Relaxed structures: TiSi

The outermost plane of Ti on both faces of a (010) film of TiSi was replaced by V, Zr or Ta. The film has 12 atoms in its cell. They relaxed, at the in-plane lattice that an earlier step gave it.

A (010) film of TiSi, about 12 Å thick, relaxed in PBEsol:
12
Lattice="3.7858 0 0 0 3.6308 0 0 0 23.264" pbc="T T F"
Ti 0 1.815 6.423
Si 1.893 0 6.536
Ti 0 0 8.486
Si 1.893 1.815 8.475
Si 1.893 0 10.629
Ti 0 1.815 10.573
Si 1.893 1.815 12.635
Ti 0 0 12.691
Si 1.893 0 14.789
Ti 0 1.815 14.778
Si 1.893 1.815 16.728
Ti 0 0 16.841

A (010) film of TiSi, about 12 Å thick, with V for the outermost Ti, relaxed in PBEsol:
12
Lattice="3.7858 0 0 0 3.6308 0 0 0 23.4192" pbc="T T F"
Si 1.893 0 6.683
V 0 1.815 6.678
Ti 0 0 8.588
Si 1.893 1.815 8.571
Si 1.893 0 10.723
Ti 0 1.815 10.651
Si 1.893 1.815 12.696
Ti 0 0 12.768
Si 1.893 0 14.848
Ti 0 1.815 14.831
V 0 0 16.741
Si 1.893 1.815 16.736

A (010) film of TiSi, about 12 Å thick, with Zr for the outermost Ti, relaxed in PBEsol:
12
Lattice="3.7858 0 0 0 3.6308 0 0 0 23.4192" pbc="T T F"
Zr 0 1.815 6.287
Si 1.893 0 6.599
Ti 0 0 8.539
Si 1.893 1.815 8.566
Si 1.893 0 10.684
Ti 0 1.815 10.66
Si 1.893 1.815 12.735
Ti 0 0 12.76
Si 1.893 0 14.853
Ti 0 1.815 14.881
Si 1.893 1.815 16.82
Zr 0 0 17.132

A (010) film of TiSi, about 12 Å thick, with Ta for the outermost Ti, relaxed in PBEsol:
12
Lattice="3.7858 0 0 0 3.6308 0 0 0 23.4192" pbc="T T F"
Si 1.893 0 6.523
Ta 0 1.815 6.472
Ti 0 0 8.528
Si 1.893 1.815 8.589
Si 1.893 0 10.686
Ti 0 1.815 10.663
Si 1.893 1.815 12.733
Ti 0 0 12.756
Si 1.893 0 14.831
Ti 0 1.815 14.891
Ta 0 0 16.947
Si 1.893 1.815 16.896
